Crystal record: Hf5ZrN6 (P-62m)

The starting structure is that of HfN (P6_3/mmc), with 1/6 of the Hf replaced by Zr in one ordered arrangement.

How was it computed?
PBE: plane-wave DFT, gave the structure
PET-MAD-S 1.6: machine-learned potential, relaxed for itself

Computing times, on virtual CPUs of a shared Intel Xeon (Granite Rapids) server
Method | k-points | One run
PBE | 7×7×6 | 1.9 min on 1 CPU
r2SCAN | 7×7×6 | 64 s on 1 CPU
PET-MAD-S 1.6 | n/a | under 1 s on 1 CPU
One run is the wall time to compute the 12-atom cell from scratch, at fixed geometry with those k-points, plus any analysis of its bands, orbitals and charges, which differs between methods.

The density of states is a broadened average over interpolated bands, and can be 20% or more from the value at the Fermi level itself.

Where are the atoms?
{"space_group": "P-62m (No. 189)", "abc_angstrom": [5.482, 5.482, 5.459], "angles": [90, 90, 120], "sites": [["N", "6i", 0, 0.3366, 0.251], ["Zr", "1a", 0, 0, 0], ["Hf", "3g", 0, 0.6676, 0.5], ["Hf", "2c", 0.3333, 0.6667, 0]]}

What is known of its stability?
At 0 K, PBE finds no imaginary vibration at the zone centre.

What does the calculation predict?
Property | Method and value
Formation energy (eV/atom) | PBE gives −1.644, PET-MAD-S 1.6 gives −1.922
Volume per atom (Å³) | PBE gives 11.84, PET-MAD-S 1.6 gives 11.60
Bulk modulus (GPa) | PBE gives 257, PET-MAD-S 1.6 gives 215
Density of states within 0.4 eV of E_F (states/eV per atom) | PBE gives 0.26
Shear modulus (GPa) | PBE gives 158, PET-MAD-S 1.6 gives 177
Debye temperature from elasticity (K) | PBE gives 516, PET-MAD-S 1.6 gives 540
Highest phonon at Γ (cm⁻¹) | PBE gives 631, PET-MAD-S 1.6 gives 635

It has no band gap in PBE, and the states at the Fermi level are mainly Hf d.